Relaxed structures from a DFT study of Er on Ga's site in GaAs (F-43m)

They can include metastable forms and reference structures, such as a clean host or a free molecule. Learned potentials proposed many of the starting structures, and made any amorphous part.

A periodic cell (As27ErGa26), relaxed in HSE06:
54
Lattice="-8.502 0 8.502 0 8.502 8.502 -8.502 8.502 0" pbc="T T T"
Ga -5.673 2.851 2.833
Ga -2.878 0.026 2.875
Ga -8.508 5.627 2.889
As -4.25 4.266 4.25
As -7.089 7.101 4.246
As -9.919 9.934 4.251
Ga -5.628 0.026 5.624
Ga -2.832 2.849 5.668
Ga -8.503 2.851 5.664
Ga -11.334 5.675 5.671
Ga -5.67 5.685 5.663
Ga -8.507 8.512 5.667
Ga -5.671 11.343 5.671
As -7.082 4.267 7.079
As -9.918 7.093 7.085
As -4.252 7.098 7.084
As -12.751 9.933 7.083
As -7.086 9.926 7.086
As -9.916 12.768 7.086
Ga -11.34 2.851 8.504
Ga -5.656 2.862 8.493
Ga -14.115 5.628 8.498
Ga -2.892 5.628 8.497
Ga -8.502 5.673 8.502
Ga -11.337 8.511 8.496
Ga -5.668 8.511 8.506
Ga -8.503 11.342 8.5
Er -8.472 16.818 8.533
As -9.924 4.267 9.923
As -12.756 7.1 9.916
As -7.085 7.093 9.918
As -9.917 9.926 9.917
As -4.255 9.936 9.921
As -12.773 12.738 9.92
As -7.089 12.77 9.914
As -15.503 10.04 9.999
As -10.114 15.416 10.103
Ga -8.506 2.862 11.347
Ga -11.338 5.688 11.336
Ga -5.671 5.676 11.332
Ga -8.498 8.51 11.335
Ga -11.334 11.342 11.332
Ga -14.149 8.534 11.355
As -15.585 12.74 12.734
As -9.917 7.101 12.755
As -12.748 9.936 12.759
As -7.086 9.934 12.752
As -9.922 12.735 12.777
As -12.753 15.594 12.754
Ga -8.503 5.63 14.114
Ga -11.347 8.532 14.16
As -15.401 15.42 15.396
As -9.977 10.007 15.532
As -12.728 12.734 15.586

A periodic cell (As27ErGa26, charge +2), relaxed in HSE06:
54
Lattice="-8.502 0 8.502 0 8.502 8.502 -8.502 8.502 0" pbc="T T T"
Ga -0.003 2.74 2.739
Ga -5.716 3.011 2.789
Ga -2.992 0.306 2.967
Ga -8.565 5.671 2.992
As -4.259 4.33 4.244
As -7.097 7.121 4.282
As -9.91 10.014 4.34
Ga -5.528 0.303 5.513
Ga -2.803 3.014 5.699
Ga -11.295 5.649 5.71
Ga -5.707 5.671 5.686
Ga -8.516 8.521 5.698
As -7.104 4.216 7.086
As -9.906 7.087 7.1
As -4.304 7.122 7.077
As -12.661 10.016 7.097
As -7.112 9.97 7.089
As -9.86 12.945 7.143
Ga -14.016 5.673 8.444
Ga -5.762 2.742 8.498
Ga -8.512 5.633 8.493
Ga -3.009 5.677 8.545
Ga -11.304 8.523 8.492
Ga -5.722 8.522 8.493
Ga -2.758 11.243 8.487
Ga -8.513 11.404 8.492
Er -8.508 16.068 8.5
As -15.702 9.726 9.801
As -7.16 12.939 9.848
As -9.918 4.216 9.902
As -12.719 7.12 9.91
As -7.117 7.087 9.888
As -9.912 9.97 9.896
As -4.363 10.016 9.887
As -12.844 12.651 9.925
As -10.4 15.435 10.385
Ga -5.729 5.648 11.274
Ga -11.316 5.672 11.302
Ga -14.193 8.527 11.311
Ga -8.509 8.521 11.286
Ga -11.358 11.319 11.341
As -7.113 10.012 12.646
As -9.926 7.123 12.705
As -12.76 9.887 12.748
As -15.583 12.651 12.661
As -12.761 15.502 12.743
As -9.941 12.65 12.829
Ga -8.455 5.677 13.996
Ga -14.167 11.32 14.149
Ga -11.326 8.527 14.184
Ga -8.519 11.239 14.249
As -15.125 15.438 15.11
As -12.68 12.654 15.564
As -9.815 9.723 15.697

A periodic cell (As27ErGa26, charge -2), relaxed in HSE06:
54
Lattice="-8.502 0 8.502 0 8.502 8.502 -8.502 8.502 0" pbc="T T T"
Ga -0.203 2.674 2.837
Ga -5.681 2.859 2.825
Ga -5.581 8.481 2.922
As -7.095 7.073 4.239
As -4.247 4.27 4.255
As -10.047 9.842 4.306
Ga -5.647 5.706 5.678
Ga -8.531 8.472 5.664
Ga -11.323 11.35 5.678
As -7.068 4.253 7.043
As -12.693 9.845 6.959
As -9.929 7.021 7.072
As -4.204 7.094 7.114
As -7.104 9.9 7.073
As -9.913 12.785 7.087
Ga -5.688 2.65 8.302
Ga -8.502 5.62 8.503
Ga -11.333 8.472 8.471
Ga -5.671 8.493 8.497
Ga -8.516 11.335 8.486
Ga -11.279 14.177 8.57
Er -16.482 9.025 9.025
As -12.786 12.689 9.766
As -9.965 4.252 9.935
As -12.762 7.075 9.907
As -7.094 7.061 9.91
As -9.927 9.901 9.9
As -4.264 9.931 9.915
As -7.103 12.777 9.899
As -9.886 15.681 9.874
As -14.974 10.575 10.55
Ga -8.505 8.495 11.335
Ga -11.395 11.33 11.281
Ga -14.235 14.007 11.266
Ga -8.571 14.194 11.295
Ga -11.387 16.924 11.31
Ga -11.327 5.707 11.358
As -7.09 9.931 12.746
As -15.732 12.703 12.728
As -9.956 12.747 12.7
As -12.836 15.496 12.667
As -9.89 7.095 12.801
As -12.663 9.894 12.84
Ga -14.221 11.328 14.108
Ga -8.543 11.368 14.144
Ga -11.38 14.155 14.122
Ga -14.188 16.927 14.12
Ga -16.935 14.186 14.23
Ga -11.237 8.543 14.269
As -12.803 12.748 15.547
As -15.621 15.682 15.621
As -9.853 9.986 15.657
Ga -14.207 14.193 16.935
Ga -11.368 11.366 16.963

A periodic cell (As27ErGa26, charge -4), relaxed in HSE06:
54
Lattice="-8.502 0 8.502 0 8.502 8.502 -8.502 8.502 0" pbc="T T T"
Ga -6.29 7.957 2.224
Ga -5.661 2.885 2.842
Ga -8.535 11.399 2.963
As -4.203 4.29 4.269
As -7.1 7.019 4.336
As -9.927 9.871 4.251
Ga -8.552 2.93 5.672
Ga -5.611 5.709 5.732
Ga -14.121 8.47 5.658
Ga -8.472 8.485 5.694
Ga -11.234 11.366 5.657
As -12.616 9.906 6.984
As -7.04 4.277 7.078
As -9.895 7.048 7.084
As -4.146 7.119 7.116
As -7.061 9.94 7.095
As -9.861 12.827 7.095
Ga -6.139 2.21 8.107
Ga -14.134 5.741 8.433
Ga -8.46 5.65 8.511
Ga -11.264 8.511 8.474
Ga -5.644 8.487 8.498
Ga -8.465 11.385 8.52
Ga -11.371 14.082 8.613
Er -16.697 9.087 9.099
As -12.924 12.556 9.71
As -9.916 4.263 9.949
As -12.649 7.083 9.882
As -7.065 7.085 9.949
As -4.243 9.948 9.924
As -9.893 9.956 9.928
As -7.058 12.847 9.932
As -9.934 15.558 9.897
As -14.995 10.527 10.659
Ga -11.507 11.291 11.309
Ga -14.15 14.012 11.258
Ga -11.354 16.928 11.309
Ga -11.278 5.735 11.368
Ga -8.479 8.534 11.367
Ga -8.576 14.183 11.388
As -12.853 9.719 12.629
As -10.01 12.692 12.688
As -12.791 15.522 12.688
As -9.867 7.133 12.836
As -7.061 9.972 12.79
As -15.612 12.822 12.861
Ga -14.106 11.247 14.056
Ga -11.34 14.143 14.131
Ga -11.318 8.676 14.163
Ga -16.864 14.318 14.314
As -12.791 12.745 15.525
As -9.897 10.004 15.611
As -15.562 15.798 15.719
Ga -11.351 11.39 16.953

A periodic cell (As27ErGa26, charge -3, net moment 1 μB), relaxed in HSE06:
54
Lattice="-8.502 0 8.502 0 8.502 8.502 -8.502 8.502 0" pbc="T T T"
Ga -6.344 7.816 2.172
Ga -5.673 2.882 2.827
Ga -0.03 2.853 2.883
As -9.944 9.901 4.247
As -4.222 4.267 4.271
As -7.123 7.018 4.35
Ga -5.628 5.682 5.719
Ga -8.499 8.508 5.686
Ga -11.294 11.334 5.687
As -12.731 9.91 7.039
As -7.08 4.25 7.077
As -9.918 7.078 7.082
As -4.189 7.115 7.108
As -7.078 9.949 7.088
As -9.894 12.806 7.096
Ga -14.109 5.692 8.432
Ga -5.721 2.742 8.452
Ga -8.495 5.659 8.504
Ga -11.308 8.514 8.49
Ga -5.659 8.508 8.494
Ga -8.476 11.386 8.522
Ga -11.295 14.195 8.574
Er -16.604 9.036 8.937
As -12.756 12.716 9.845
As -9.922 4.251 9.931
As -12.652 7.046 9.887
As -7.079 7.087 9.924
As -4.248 9.948 9.919
As -9.911 9.951 9.921
As -7.071 12.844 9.927
As -9.882 15.633 9.921
As -14.965 10.405 10.617
Ga -8.503 8.517 11.344
Ga -14.188 14.083 11.306
Ga -11.351 16.959 11.312
Ga -11.286 5.695 11.373
Ga -11.461 11.246 11.379
Ga -8.58 14.179 11.387
As -12.877 9.71 12.631
As -9.997 12.701 12.718
As -12.777 15.557 12.712
As -9.887 7.122 12.816
As -7.08 9.953 12.757
As -15.624 12.778 12.818
Ga -11.351 8.637 14.149
Ga -14.106 11.248 14.062
Ga -11.345 14.148 14.148
Ga -14.167 16.971 14.144
Ga -8.557 11.37 14.162
Ga -16.919 14.253 14.254
As -12.772 12.717 15.519
As -9.92 9.962 15.587
As -15.548 15.683 15.648
Ga -11.342 11.367 16.952

A periodic cell (As27ErGa26, charge +2), relaxed in DD-RSH-CAM:
54
Lattice="-8.502 0 8.502 0 8.502 8.502 -8.502 8.502 0" pbc="T T T"
Ga -5.73 3.031 2.776
Ga -3.001 0.344 2.975
Ga -8.572 5.673 3.006
As -4.259 4.329 4.244
As -7.095 7.128 4.278
As -9.9 10.029 4.352
Ga -5.52 0.342 5.506
Ga -2.788 3.035 5.713
Ga -11.293 5.637 5.713
Ga -5.706 5.675 5.685
Ga -8.515 8.518 5.701
As -7.102 4.217 7.082
As -9.907 7.082 7.098
As -4.301 7.13 7.073
As -12.649 10.032 7.108
As -7.106 9.977 7.084
As -9.845 12.98 7.159
Ga -14.002 5.676 8.437
Ga -5.785 2.722 8.5
Ga -8.512 5.627 8.493
Ga -11.302 8.519 8.493
Ga -5.725 8.519 8.492
Ga -8.513 11.399 8.492
Er -8.506 15.983 8.501
Ga -3.022 5.681 8.553
As -15.741 9.682 9.762
As -7.175 12.972 9.831
As -9.921 4.218 9.905
As -12.723 7.127 9.913
As -7.116 7.082 9.889
As -9.919 9.977 9.902
As -4.375 10.032 9.876
As -12.856 12.636 9.915
As -10.421 15.449 10.406
Ga -8.502 2.72 11.219
Ga -5.73 5.637 11.273
Ga -11.317 5.676 11.303
Ga -14.205 8.537 11.3
Ga -8.51 8.518 11.283
Ga -11.363 11.326 11.347
As -7.124 10.027 12.636
As -15.593 12.637 12.648
As -9.93 7.131 12.708
As -12.76 9.885 12.747
As -12.761 15.498 12.743
As -9.931 12.636 12.843
Ga -8.448 5.68 13.982
Ga -14.162 11.326 14.142
Ga -11.315 8.539 14.194
Ga -8.521 11.218 14.273
As -15.103 15.452 15.089
As -12.669 12.638 15.575
As -9.775 9.676 15.737
Ga -11.236 11.223 16.987

A periodic cell (As27ErGa26, charge +1, net moment 1 μB), relaxed in DD-RSH-CAM:
54
Lattice="-8.502 0 8.502 0 8.502 8.502 -8.502 8.502 0" pbc="T T T"
Ga -5.686 2.911 2.817
Ga -2.919 0.142 2.906
Ga -8.517 5.64 2.934
As -4.257 4.297 4.245
As -7.086 7.121 4.252
As -9.91 9.972 4.277
Ga -5.594 0.142 5.585
Ga -8.513 2.794 5.727
Ga -2.829 2.906 5.67
Ga -11.32 5.686 5.685
Ga -5.688 5.687 5.669
Ga -8.507 8.528 5.674
As -7.095 4.258 7.084
As -9.912 7.107 7.092
As -4.272 7.119 7.07
As -7.091 9.95 7.085
As -12.723 9.974 7.093
As -9.905 12.818 7.097
Ga -11.28 2.797 8.495
Ga -5.696 2.835 8.498
Ga -14.07 5.641 8.491
Ga -2.938 5.647 8.486
Ga -8.504 5.676 8.5
Ga -11.329 8.528 8.498
Ga -5.683 8.525 8.498
Ga -8.508 11.368 8.496
Er -8.427 16.466 8.579
As -9.918 4.258 9.91
As -12.748 7.121 9.92
As -7.095 7.106 9.91
As -15.596 9.931 9.904
As -9.918 9.95 9.914
As -4.29 9.976 9.901
As -12.796 12.716 9.928
As -7.113 12.827 9.892
As -10.255 15.382 10.229
Ga -8.502 2.832 11.304
Ga -11.332 5.686 11.319
Ga -5.684 5.692 11.318
Ga -8.505 8.525 11.322
Ga -14.167 8.557 11.337
Ga -11.341 11.344 11.345
As -9.932 7.119 12.735
As -7.103 9.975 12.717
As -15.577 12.715 12.708
As -12.736 9.912 12.77
As -9.924 12.7 12.816
As -12.751 15.59 12.755
Ga -8.513 5.646 14.065
Ga -11.308 8.546 14.199
Ga -14.161 11.344 14.165
As -15.275 15.384 15.253
As -12.691 12.7 15.583
As -9.842 9.842 15.67

A periodic cell (As27ErGa26), relaxed in DD-RSH-CAM:
54
Lattice="-8.502 0 8.502 0 8.502 8.502 -8.502 8.502 0" pbc="T T T"
Ga -5.674 2.853 2.832
Ga -2.879 0.032 2.876
Ga -8.506 5.626 2.891
As -4.25 4.265 4.25
As -7.088 7.102 4.244
As -9.918 9.935 4.253
Ga -5.627 0.032 5.623
Ga -8.502 2.849 5.667
Ga -2.831 2.85 5.669
Ga -11.334 5.676 5.671
Ga -5.669 5.686 5.662
Ga -8.506 8.511 5.667
Ga -5.672 11.343 5.671
As -7.082 4.269 7.078
As -9.917 7.093 7.086
As -4.252 7.1 7.082
As -12.749 9.934 7.084
As -7.086 9.925 7.086
As -9.914 12.769 7.088
Ga -11.338 2.85 8.506
Ga -5.658 2.861 8.491
Ga -14.113 5.628 8.499
Ga -2.894 5.627 8.494
Ga -8.502 5.673 8.502
Ga -11.336 8.51 8.497
Ga -5.668 8.51 8.506
Ga -8.502 11.341 8.501
Er -8.47 16.803 8.536
As -9.925 4.269 9.924
As -12.758 7.102 9.917
As -7.085 7.092 9.918
As -9.917 9.926 9.917
As -4.257 9.938 9.92
As -12.774 12.737 9.92
As -7.09 12.772 9.913
As -15.508 10.038 9.994
As -10.122 15.412 10.109
Ga -8.508 2.861 11.345
Ga -11.339 5.689 11.336
Ga -5.671 5.676 11.332
Ga -8.498 8.509 11.335
Ga -11.333 11.342 11.332
Ga -14.151 8.536 11.354
As -7.088 9.936 12.749
As -15.585 12.74 12.733
As -9.919 7.102 12.755
As -12.748 9.937 12.759
As -9.922 12.733 12.779
As -12.753 15.596 12.754
Ga -8.506 5.63 14.112
Ga -11.345 8.534 14.162
As -15.395 15.416 15.389
As -9.97 10.002 15.539
As -12.727 12.733 15.586

A periodic cell (As27ErGa26, charge -2), relaxed in DD-RSH-CAM:
54
Lattice="-8.502 0 8.502 0 8.502 8.502 -8.502 8.502 0" pbc="T T T"
Ga -0.205 2.676 2.84
Ga -5.682 2.859 2.824
Ga -5.582 8.482 2.921
As -7.1 7.073 4.234
As -4.248 4.272 4.254
As -10.051 9.837 4.307
Ga -5.647 5.71 5.678
Ga -8.531 8.47 5.667
Ga -11.323 11.354 5.678
As -7.067 4.253 7.042
As -12.692 9.84 6.956
As -9.929 7.017 7.071
As -4.203 7.095 7.115
As -7.102 9.901 7.071
As -9.91 12.784 7.089
Ga -5.684 2.652 8.3
Ga -8.5 5.618 8.504
Ga -11.329 8.47 8.471
Ga -5.671 8.494 8.499
Ga -8.513 11.334 8.488
Ga -11.276 14.178 8.567
Er -16.48 9.02 9.03
As -12.785 12.691 9.759
As -9.967 4.253 9.935
As -12.766 7.076 9.901
As -7.093 7.061 9.911
As -9.928 9.902 9.902
As -4.262 9.931 9.916
As -7.104 12.78 9.899
As -9.877 15.685 9.858
As -14.961 10.597 10.564
Ga -8.502 8.496 11.336
Ga -11.399 11.331 11.281
Ga -14.238 13.999 11.263
Ga -8.576 14.194 11.29
Ga -11.384 16.917 11.304
Ga -11.327 5.71 11.357
As -7.088 9.932 12.748
As -15.738 12.705 12.729
As -9.957 12.746 12.7
As -12.842 15.493 12.661
As -9.888 7.096 12.802
As -12.659 9.89 12.844
Ga -14.222 11.329 14.104
Ga -8.544 11.366 14.146
Ga -11.382 14.155 14.12
Ga -14.195 16.92 14.123
Ga -16.937 14.188 14.233
Ga -11.228 8.541 14.278
As -12.804 12.747 15.545
As -15.637 15.687 15.631
As -9.84 9.979 15.67
Ga -14.213 14.193 16.931
Ga -11.366 11.363 16.962

A periodic cell (As27ErGa26, charge -4), relaxed in DD-RSH-CAM:
54
Lattice="-8.502 0 8.502 0 8.502 8.502 -8.502 8.502 0" pbc="T T T"
Ga -6.278 7.955 2.234
Ga -5.665 2.885 2.84
Ga -8.534 11.4 2.965
As -9.929 9.864 4.244
As -4.203 4.289 4.266
As -7.097 7.019 4.344
Ga -8.55 2.932 5.675
Ga -5.601 5.711 5.736
Ga -14.127 8.464 5.668
Ga -8.472 8.489 5.697
Ga -11.228 11.37 5.652
As -12.611 9.909 6.98
As -7.033 4.28 7.08
As -9.896 7.044 7.083
As -4.139 7.123 7.119
As -7.058 9.945 7.095
As -9.857 12.831 7.093
Ga -6.129 2.215 8.109
Ga -14.137 5.75 8.429
Ga -8.459 5.649 8.515
Ga -11.259 8.516 8.475
Ga -5.644 8.488 8.499
Ga -8.462 11.389 8.523
Ga -11.375 14.074 8.61
Er -16.727 9.103 9.118
As -12.935 12.541 9.69
As -9.918 4.258 9.947
As -12.64 7.084 9.883
As -4.242 9.949 9.924
As -9.893 9.963 9.934
As -7.056 12.857 9.932
As -9.931 15.553 9.881
As -7.062 7.084 9.954
As -14.981 10.529 10.66
Ga -11.523 11.286 11.305
Ga -14.147 14 11.251
Ga -11.353 16.92 11.301
Ga -11.272 5.734 11.373
Ga -8.478 8.536 11.37
Ga -8.576 14.188 11.388
As -12.865 9.695 12.612
As -10.015 12.685 12.681
As -12.799 15.52 12.684
As -9.864 7.134 12.842
As -7.06 9.972 12.796
As -15.61 12.824 12.865
Ga -14.101 11.238 14.045
Ga -11.342 14.141 14.128
Ga -11.321 8.675 14.159
Ga -16.857 14.328 14.323
As -12.8 12.743 15.521
As -9.896 9.997 15.609
As -15.581 15.822 15.745
Ga -11.353 11.388 16.947

A periodic cell (As27ErGa26, charge -3, net moment 1 μB), relaxed in DD-RSH-CAM:
54
Lattice="-8.502 0 8.502 0 8.502 8.502 -8.502 8.502 0" pbc="T T T"
Ga -6.335 7.814 2.181
Ga -5.676 2.883 2.824
Ga -8.53 11.353 2.882
As -9.947 9.898 4.243
As -4.223 4.265 4.27
As -7.12 7.019 4.359
Ga -5.622 5.681 5.724
Ga -8.499 8.513 5.689
Ga -11.293 11.336 5.686
As -12.734 9.908 7.036
As -7.08 4.249 7.075
As -9.919 7.078 7.081
As -4.185 7.118 7.109
As -7.074 9.955 7.087
As -9.892 12.807 7.097
Ga -14.108 5.698 8.431
Ga -5.719 2.743 8.452
Ga -8.494 5.658 8.505
Ga -11.305 8.52 8.491
Ga -5.659 8.509 8.494
Ga -8.473 11.389 8.525
Ga -11.292 14.197 8.573
Er -16.618 9.057 8.934
As -12.753 12.714 9.842
As -9.924 4.249 9.929
As -12.644 7.048 9.89
As -7.078 7.087 9.926
As -9.911 9.958 9.925
As -4.248 9.95 9.92
As -7.07 12.855 9.928
As -9.868 15.639 9.907
As -14.949 10.404 10.627
Ga -8.502 8.518 11.344
Ga -14.188 14.077 11.305
Ga -11.348 16.953 11.304
Ga -11.281 5.693 11.378
Ga -11.473 11.237 11.383
Ga -8.58 14.184 11.389
As -12.892 9.681 12.615
As -10.001 12.697 12.712
As -12.78 15.556 12.709
As -9.885 7.124 12.819
As -7.08 9.955 12.758
As -15.625 12.776 12.822
Ga -14.101 11.239 14.05
Ga -11.356 8.635 14.145
Ga -11.346 14.146 14.147
Ga -14.174 16.965 14.147
Ga -8.559 11.368 14.162
Ga -16.917 14.257 14.26
As -12.778 12.714 15.514
As -9.923 9.956 15.584
As -15.562 15.694 15.666
Ga -11.343 11.365 16.948
